Relaxed structures: Ag

Films of Ag with (0001) faces were cut to different thicknesses. Each has the bulk's composition, and bare surfaces. The in-plane lattice was held at the bulk's, and all atoms relaxed.

Ag (R-3m), relaxed in PBE (VASP):
{"group": "R-3m", "cell": {"a": 2.913, "c": 21.839}, "sites": [["Ag", "3a", 0, 0, 0], ["Ag", "6c", 0, 0, 0.2223]]}

Ag (R-3m), relaxed in rev-vdW-DF2 (CP2K):
{"group": "R-3m", "cell": {"a": 2.911, "c": 21.752}, "sites": [["Ag", "3a", 0, 0, 0], ["Ag", "6c", 0, 0, 0.2223]]}

The (0001) surface of Ag (R-3m), 4.9 Å film, relaxed in PBE (VASP):
2
Lattice="2.9132 0 0 -1.4566 2.5229 0 0 0 15.4247" pbc="T T F"
Ag 0 0 6.486
Ag 1.457 0.841 8.939

The (0001) surface of Ag (R-3m), 4.9 Å film, relaxed in rev-vdW-DF2 (CP2K):
2
Lattice="2.9114 0 0 -1.4557 2.5213 0 0 0 15.4247" pbc="T T F"
Ag 0 0 6.493
Ag 1.456 0.84 8.932

The (0001) surface of Ag (R-3m), 7.3 Å film, relaxed in PBE (VASP):
3
Lattice="2.9132 0 0 -1.4566 2.5229 0 0 0 17.8495" pbc="T T F"
Ag 0 0 6.531
Ag 1.457 0.841 8.925
Ag 0 1.682 11.319

The (0001) surface of Ag (R-3m), 7.3 Å film, relaxed in rev-vdW-DF2 (CP2K):
3
Lattice="2.9114 0 0 -1.4557 2.5213 0 0 0 17.8495" pbc="T T F"
Ag 0 0 6.533
Ag 1.456 0.84 8.925
Ag 0 1.681 11.316

The (0001) surface of Ag (R-3m), 14.6 Å film, relaxed in PBE (VASP):
6
Lattice="2.9132 0 0 -1.4566 2.5229 0 0 0 25.1289" pbc="T T F"
Ag 0 0 6.581
Ag 1.457 0.841 8.973
Ag 0 1.682 11.367
Ag 1.457 0.841 13.762
Ag 0 1.682 16.155
Ag 0 0 18.548

The (0001) surface of Ag (R-3m), 14.6 Å film, relaxed in rev-vdW-DF2 (CP2K):
6
Lattice="2.9114 0 0 -1.4557 2.5213 0 0 0 25.1289" pbc="T T F"
Ag 0 0 6.589
Ag 1.456 0.84 8.979
Ag 0 1.681 11.369
Ag 1.456 0.84 13.76
Ag 0 1.681 16.15
Ag 0 0 18.54

The (0001) surface of Ag (R-3m), 21.8 Å film, relaxed in PBE (VASP):
9
Lattice="2.9132 0 0 -1.4566 2.5229 0 0 0 32.4082" pbc="T T F"
Ag 0 0 6.602
Ag 1.457 0.841 9.001
Ag 0 1.682 11.392
Ag 1.457 0.841 13.798
Ag 0 1.682 16.204
Ag 0 0 18.611
Ag 0 1.682 21.016
Ag 0 0 23.407
Ag 1.457 0.841 25.806

The (0001) surface of Ag (R-3m), 21.8 Å film, relaxed in rev-vdW-DF2 (CP2K):
9
Lattice="2.9114 0 0 -1.4557 2.5213 0 0 0 32.4082" pbc="T T F"
Ag 0 0 6.615
Ag 1.456 0.84 9.012
Ag 0 1.681 11.4
Ag 1.456 0.84 13.801
Ag 0 1.681 16.204
Ag 0 0 18.607
Ag 0 1.681 21.008
Ag 0 0 23.396
Ag 1.456 0.84 25.793
